Relaxed structures: CeAlGe

A uniaxial stress strained CeAlGe along [100]. Positive strain is tensile. Indices refer to the conventional cell of the ordered crystal (I41md). The atoms and the rest of the lattice relaxed, so that the only stress is the imposed one.

CeAlGe (I41md), spin-polarized, relaxed in PBEsol (GPAW):
{"group": "I4_1md", "cell": {"a": 4.193, "c": 14.73}, "sites": [["Al", "4a", 0, 0, 0.6654], ["Ce", "4a", 0, 0, 0.0818], ["Ge", "4a", 0, 0, 0.4998]]}

CeAlGe (I41md), -3% uniaxial strain along [100], spin-polarized, relaxed in PBEsol (GPAW):
{"group": "Imm2", "cell": {"a": 4.067, "b": 4.244, "c": 14.836}, "sites": [["Al", "2a", 0, 0, 0.6668], ["Al", "2b", 0, 0.5, 0.9135], ["Ce", "2a", 0, 0, 0.0802], ["Ce", "2b", 0, 0.5, 0.3328], ["Ge", "2a", 0, 0, 0.502], ["Ge", "2b", 0, 0.5, 0.7487]]}

CeAlGe (I41md), -1.5% uniaxial strain along [100], spin-polarized, relaxed in PBEsol (GPAW):
{"group": "Imm2", "cell": {"a": 4.13, "b": 4.218, "c": 14.782}, "sites": [["Al", "2a", 0, 0, 0.9144], ["Al", "2b", 0, 0.5, 0.6661], ["Ce", "2a", 0, 0, 0.3323], ["Ce", "2b", 0, 0.5, 0.081], ["Ge", "2a", 0, 0, 0.7492], ["Ge", "2b", 0, 0.5, 0.5009]]}

CeAlGe (I41md), +1.5% uniaxial strain along [100], spin-polarized, relaxed in PBEsol (GPAW):
{"group": "Imm2", "cell": {"a": 4.169, "b": 4.256, "c": 14.682}, "sites": [["Al", "2a", 0, 0, 0.5836], ["Al", "2b", 0, 0.5, 0.3353], ["Ce", "2a", 0, 0, 0.1687], ["Ce", "2b", 0, 0.5, 0.9173], ["Ge", "2a", 0, 0, 0.7497], ["Ge", "2b", 0, 0.5, 0.5014]]}

CeAlGe (I41md), +3% uniaxial strain along [100], spin-polarized, relaxed in PBEsol (GPAW):
{"group": "Imm2", "cell": {"a": 4.146, "b": 4.319, "c": 14.634}, "sites": [["Al", "2a", 0, 0, 0.3361], ["Al", "2b", 0, 0.5, 0.5826], ["Ce", "2a", 0, 0, 0.9164], ["Ce", "2b", 0, 0.5, 0.1692], ["Ge", "2a", 0, 0, 0.5025], ["Ge", "2b", 0, 0.5, 0.7491]]}

CeAlGe (I41md), +3% uniaxial strain along [100], other dimensions held, spin-polarized, relaxed in PBEsol (GPAW):
{"group": "Imm2", "cell": {"a": 4.193, "b": 4.319, "c": 14.731}, "sites": [["Al", "2a", 0, 0, 0.3356], ["Al", "2b", 0, 0.5, 0.5831], ["Ce", "2a", 0, 0, 0.9169], ["Ce", "2b", 0, 0.5, 0.1688], ["Ge", "2a", 0, 0, 0.502], ["Ge", "2b", 0, 0.5, 0.7495]]}
